Relaxed structures: Sc2InN3

The outermost plane of Sc on both faces of a (001) film of Sc2InN3 was replaced by Al, Ga or Y. The film has 12 atoms in its cell. They relaxed, at the in-plane lattice that an earlier step gave it.

A (001) film of Sc2InN3, about 10 Å thick ({110} on the underlying cubic axes), relaxed in PBEsol (Quantum ESPRESSO):
12
Lattice="4.5393 0 0 0 3.2199 0 0 0 21.1591" pbc="T T F"
N 0 1.61 6.56
Sc 2.27 1.61 6.762
In 0 0 8.042
N 2.27 0 8.118
N 0 1.61 9.92
Sc 2.27 1.61 9.867
N 2.27 0 11.239
Sc 0 0 11.292
N 0 1.61 13.041
In 2.27 1.61 13.117
Sc 0 0 14.397
N 2.27 0 14.599

A (001) film of Sc2InN3, about 10 Å thick ({110} on the underlying cubic axes), with Al for the outermost Sc, relaxed in PBEsol (Quantum ESPRESSO):
12
Lattice="4.5393 0 0 0 3.2199 0 0 0 21.0524" pbc="T T F"
N 0 1.61 6.623
Al 2.27 1.61 6.829
In 0 0 8.015
N 2.27 0 7.951
Sc 2.27 1.61 9.794
N 0 1.61 9.906
N 2.27 0 11.146
Sc 0 0 11.258
In 2.27 1.61 13.037
N 0 1.61 13.102
Al 0 0 14.224
N 2.27 0 14.429

A (001) film of Sc2InN3, about 10 Å thick ({110} on the underlying cubic axes), with Ga for the outermost Sc, relaxed in PBEsol (Quantum ESPRESSO):
12
Lattice="4.5393 0 0 0 3.2199 0 0 0 21.0524" pbc="T T F"
N 0 1.61 6.649
Ga 2.27 1.61 6.744
N 2.27 0 8.009
In 0 0 8.053
Sc 2.27 1.61 9.774
N 0 1.61 9.899
N 2.27 0 11.153
Sc 0 0 11.278
N 0 1.61 13.043
In 2.27 1.61 12.999
Ga 0 0 14.309
N 2.27 0 14.404

A (001) film of Sc2InN3, about 10 Å thick ({110} on the underlying cubic axes), with Y for the outermost Sc, relaxed in PBEsol (Quantum ESPRESSO):
12
Lattice="4.5393 0 0 0 3.2199 0 0 0 21.0524" pbc="T T F"
N 0 1.61 6.459
Y 2.27 1.61 6.551
In 0 0 8.014
N 2.27 0 8.116
N 0 1.61 9.849
Sc 2.27 1.61 9.804
Sc 0 0 11.248
N 2.27 0 11.203
N 0 1.61 12.937
In 2.27 1.61 13.039
Y 0 0 14.502
N 2.27 0 14.594
